Relaxed structures: Sb2STe2

In a sheet of Sb2STe2, every Sb atom was replaced by Ga, As, In or Bi. Each began in the structure of Sb2STe2, and the atoms and the in-plane lattice relaxed within its symmetry.

A sheet of Ga2STe2, unstable to distortion according to a learned potential, relaxed in PBEsol (VASP):
5
Lattice="1.886 3.2666 0 -3.772 0 0 0 0 19.7574" pbc="T T F"
Te -1.886 1.089 6.632
Ga 0 2.178 8.214
Te 0 0 10.056
Ga -1.886 1.089 12.1
S 0 2.178 13.146

A sheet of As2STe2, unstable to distortion according to a learned potential, relaxed in PBEsol (VASP):
5
Lattice="1.9356 3.3526 0 -3.8712 0 0 0 0 19.6613" pbc="T T F"
Te -1.936 1.118 6.504
As 0 2.235 8.176
Te 0 0 10.081
As -1.936 1.118 11.98
S 0 2.235 13.155

A sheet of In2STe2, relaxed in PBEsol (VASP):
5
Lattice="2.0173 3.4941 0 -4.0347 0 0 0 0 20.1896" pbc="T T F"
Te -2.017 1.165 6.714
In 0 2.329 8.357
Te 0 0 10.315
In -2.017 1.165 12.388
S 0 2.329 13.501

A sheet of Bi2STe2, relaxed in PBEsol (VASP):
5
Lattice="2.1157 3.6645 0 -4.2314 0 0 0 0 20.7418" pbc="T T F"
Te -2.116 1.221 6.766
Bi 0 2.443 8.552
Te 0 0 10.643
Bi -2.116 1.221 12.744
S 0 2.443 14.013

A sheet of Ga2STe2, held on the lattice of Sb2STe2, relaxed in PBEsol (VASP):
5
Lattice="2.0593 3.5668 0 -4.1185 0 0 0 0 20.1439" pbc="T T F"
Te -2.059 1.189 7.095
Ga 0 2.378 8.459
Te 0 0 10.305
Ga -2.059 1.189 12.17
S 0 2.378 13.064
